Relaxed structures: TbCuSb2

Films of TbCuSb2 with (100) faces were cut to different thicknesses. Each has the bulk's composition, and bare surfaces. The in-plane lattice was held at the bulk's, and all atoms relaxed.

TbCuSb2 (P4/nmm), spin-polarized, relaxed in r2SCAN (VASP):
{"group": "P4/nmm", "origin": 2, "cell": {"a": 4.293, "c": 9.961}, "sites": [["Cu", "2a", 0.25, 0.75, 0], ["Sb", "2b", 0.25, 0.75, 0.5], ["Sb", "2c", 0.25, 0.25, 0.1562], ["Tb", "2c", 0.25, 0.25, 0.7499]]}

The (100) surface of TbCuSb2 (P4/nmm), 4.3 Å film, spin-polarized, relaxed in PBEsol (our DFT code):
8
Lattice="4.281 0 0 0 9.5301 0 0 0 15.1405" pbc="T T F"
Sb 0 9.479 5.917
Tb 2.141 2.053 6.697
Sb 2.141 5.353 6.727
Cu 2.141 8.331 6.774
Cu 0 1.199 8.366
Sb 0 4.177 8.414
Tb 0 7.477 8.444
Sb 2.141 0.051 9.224
